Relaxed structures: Zr4SiC2P

Films of Zr4SiC2P with (11-20) faces were cut to different thicknesses. Each has the bulk's composition, and bare surfaces. Indices refer to the conventional cell of the ordered crystal (P-6m2). The in-plane lattice was held at the bulk's, and all atoms relaxed.

Zr4SiC2P (P-6m2), relaxed in r2SCAN:
{"group": "P-6m2", "cell": {"a": 3.404, "c": 12.794}, "sites": [["C", "2i", "2/3", "1/3", 0.2592], ["P", "1d", "1/3", "2/3", 0.5], ["Si", "1a", 0, 0, 0], ["Zr", "2g", 0, 0, 0.3608], ["Zr", "2h", "1/3", "2/3", 0.1604]]}

The (11-20) surface of Zr4SiC2P (P-6m2), 5.0 Å film, relaxed in r2SCAN:
24
Lattice="12.7991 0 0 0 5.8941 0 0 0 16.3581" pbc="T T F"
P 6.4 1.289 6.185
Zr 4.536 3.063 6.544
Zr 8.263 3.063 6.544
Zr 2.236 0.87 6.569
Zr 10.564 0.87 6.569
C 3.372 4.933 6.673
C 9.427 4.933 6.673
Si 0 2.402 6.939
Zr 4.721 0.044 8.179
Zr 8.078 0.044 8.179
Si 0 0.113 8.179
C 3.413 1.974 8.179
C 9.386 1.974 8.179
P 6.4 3.929 8.179
Zr 2.001 4.009 8.179
Zr 10.798 4.009 8.179
Si 0 2.402 9.419
C 3.372 4.933 9.686
C 9.427 4.933 9.686
Zr 2.236 0.87 9.789
Zr 10.564 0.87 9.789
Zr 4.536 3.063 9.814
Zr 8.263 3.063 9.814
P 6.4 1.289 10.173

The (11-20) surface of Zr4SiC2P (P-6m2), 5.0 Å film, relaxed in PBEsol:
24
Lattice="12.7766 0 0 0 5.8157 0 0 0 16.3581" pbc="T T F"
P 6.388 1.252 6.276
Zr 2.225 0.866 6.582
Zr 10.552 0.866 6.582
Zr 4.526 3.015 6.558
Zr 8.251 3.015 6.558
C 3.36 4.868 6.675
C 9.416 4.868 6.675
Si 0 2.402 6.942
Zr 4.712 0.047 8.179
Zr 8.064 0.047 8.179
Si 0 0.108 8.179
C 3.389 1.955 8.179
C 9.388 1.955 8.179
Zr 2.013 3.942 8.179
P 6.388 3.853 8.179
Zr 10.763 3.942 8.179
Si 0 2.402 9.416
C 3.36 4.868 9.683
C 9.416 4.868 9.683
Zr 2.225 0.866 9.776
Zr 10.552 0.866 9.776
Zr 4.526 3.015 9.8
Zr 8.251 3.015 9.8
P 6.388 1.252 10.082

The (11-20) surface of Zr4SiC2P (P-6m2), 6.7 Å film, relaxed in r2SCAN:
32
Lattice="12.7991 0 0 0 5.8941 0 0 0 18.0372" pbc="T T F"
P 6.4 1.275 6.211
Zr 4.526 3.082 6.545
Zr 8.273 3.082 6.545
Zr 2.139 0.838 6.557
Zr 10.66 0.838 6.557
C 3.311 4.947 6.687
C 9.488 4.947 6.687
Si 0 2.203 7.732
Si 0 5.765 7.877
Zr 4.681 0.096 8.095
Zr 8.118 0.096 8.095
C 3.413 2.026 8.097
C 9.386 2.026 8.097
P 6.4 3.991 8.056
Zr 2.042 4.004 8.264
Zr 10.757 4.004 8.264
Zr 2.042 1.057 9.774
Zr 10.757 1.057 9.774
Zr 4.681 3.043 9.943
Zr 8.118 3.043 9.943
C 3.413 4.973 9.94
C 9.386 4.973 9.94
P 6.4 1.044 9.981
Si 0 2.818 10.16
Si 0 5.15 10.305
C 3.311 2 11.35
C 9.488 2 11.35
Zr 4.526 0.135 11.493
Zr 8.273 0.135 11.493
Zr 2.139 3.785 11.48
Zr 10.66 3.785 11.48
P 6.4 4.222 11.826

The (11-20) surface of Zr4SiC2P (P-6m2), 6.7 Å film, relaxed in PBEsol:
32
Lattice="12.7766 0 0 0 5.8157 0 0 0 18.0372" pbc="T T F"
P 6.388 1.251 6.303
Zr 2.149 0.852 6.577
Zr 10.627 0.852 6.577
Zr 4.518 3.04 6.569
Zr 8.258 3.04 6.569
C 3.297 4.88 6.693
C 9.48 4.88 6.693
Si 0 2.192 7.73
Si 0 5.678 7.872
Zr 4.663 0.087 8.118
Zr 8.114 0.087 8.118
C 3.39 1.999 8.118
C 9.386 1.999 8.118
P 6.388 3.919 8.075
Zr 2.05 3.945 8.272
Zr 10.727 3.945 8.272
Zr 2.05 1.037 9.765
Zr 10.727 1.037 9.765
Zr 4.663 2.995 9.919
Zr 8.114 2.995 9.919
C 3.39 4.907 9.92
C 9.386 4.907 9.92
P 6.388 1.011 9.962
Si 0 2.77 10.165
Si 0 5.1 10.307
C 3.297 1.973 11.344
C 9.48 1.973 11.344
Zr 4.518 0.132 11.468
Zr 8.258 0.132 11.468
Zr 2.149 3.76 11.46
Zr 10.627 3.76 11.46
P 6.388 4.159 11.734

The (11-20) surface of Zr4SiC2P (P-6m2), 8.4 Å film, relaxed in r2SCAN:
40
Lattice="12.7991 0 0 0 5.8941 0 0 0 19.7163" pbc="T T F"
P 6.4 1.28 6.117
Zr 4.545 3.058 6.529
Zr 8.254 3.058 6.529
Zr 2.105 0.809 6.609
Zr 10.695 0.809 6.609
C 3.33 4.947 6.645
C 9.469 4.947 6.645
Si 0 2.155 7.76
Zr 4.665 0.06 8.123
Zr 8.135 0.06 8.123
C 3.403 1.979 8.088
C 9.396 1.979 8.088
P 6.4 3.964 8.058
Si 0 5.733 8.129
Zr 2.074 3.971 8.187
Zr 10.725 3.971 8.187
Zr 2.019 1.046 9.858
Zr 10.78 1.046 9.858
P 6.4 1.055 9.858
Zr 4.602 2.985 9.858
Zr 8.197 2.985 9.858
Si 0 3.445 9.858
C 3.384 4.969 9.858
C 9.415 4.969 9.858
Zr 2.074 3.971 11.529
Zr 10.725 3.971 11.529
Zr 4.665 0.06 11.593
Zr 8.135 0.06 11.593
C 3.403 1.979 11.628
C 9.396 1.979 11.628
Si 0 5.733 11.588
P 6.4 3.964 11.658
Si 0 2.155 11.956
Zr 2.105 0.809 13.107
Zr 10.695 0.809 13.107
C 3.33 4.947 13.071
C 9.469 4.947 13.071
Zr 4.545 3.058 13.187
Zr 8.254 3.058 13.187
P 6.4 1.28 13.599

The (11-20) surface of Zr4SiC2P (P-6m2), 8.4 Å film, relaxed in PBEsol:
40
Lattice="12.7766 0 0 0 5.8157 0 0 0 19.7163" pbc="T T F"
P 6.388 1.241 6.237
Zr 2.108 0.816 6.638
Zr 10.669 0.816 6.638
Zr 4.534 3.008 6.565
Zr 8.242 3.008 6.565
C 3.327 4.881 6.665
C 9.449 4.881 6.665
Si 0 2.147 7.772
Zr 4.659 0.055 8.141
Zr 8.118 0.055 8.141
C 3.377 1.951 8.116
C 9.399 1.951 8.116
P 6.388 3.887 8.092
Si 0 5.648 8.132
Zr 2.082 3.916 8.198
Zr 10.694 3.916 8.198
Zr 2.027 1.025 9.858
P 6.388 1.037 9.858
Zr 10.749 1.025 9.858
Zr 4.585 2.947 9.858
Zr 8.192 2.947 9.858
Si 0 3.478 9.858
C 3.37 4.905 9.858
C 9.406 4.905 9.858
Zr 2.082 3.916 11.518
Zr 10.694 3.916 11.518
Zr 4.659 0.055 11.575
Zr 8.118 0.055 11.575
C 3.377 1.951 11.6
C 9.399 1.951 11.6
P 6.388 3.887 11.625
Si 0 5.648 11.584
Si 0 2.147 11.944
Zr 2.108 0.816 13.078
Zr 10.669 0.816 13.078
C 3.327 4.881 13.052
C 9.449 4.881 13.052
Zr 4.534 3.008 13.151
Zr 8.242 3.008 13.151
P 6.388 1.241 13.479
